Relaxed structures: NbRhCo2

In NbRhCo2, every Rh atom was replaced by Ni or Ru. Each began in the structure of NbRhCo2, and the atoms and the lattice relaxed within its symmetry.

NbNiCo2 (P4/mmm), held on the lattice of NbRhCo2, spin-polarized, relaxed in PBEsol (VASP):
{"group": "P4/mmm", "cell": {"a": 3.699, "c": 3.644}, "sites": [["Co", "2e", 0, 0.5, 0.5], ["Nb", "1a", 0, 0, 0], ["Ni", "1c", 0.5, 0.5, 0]]}
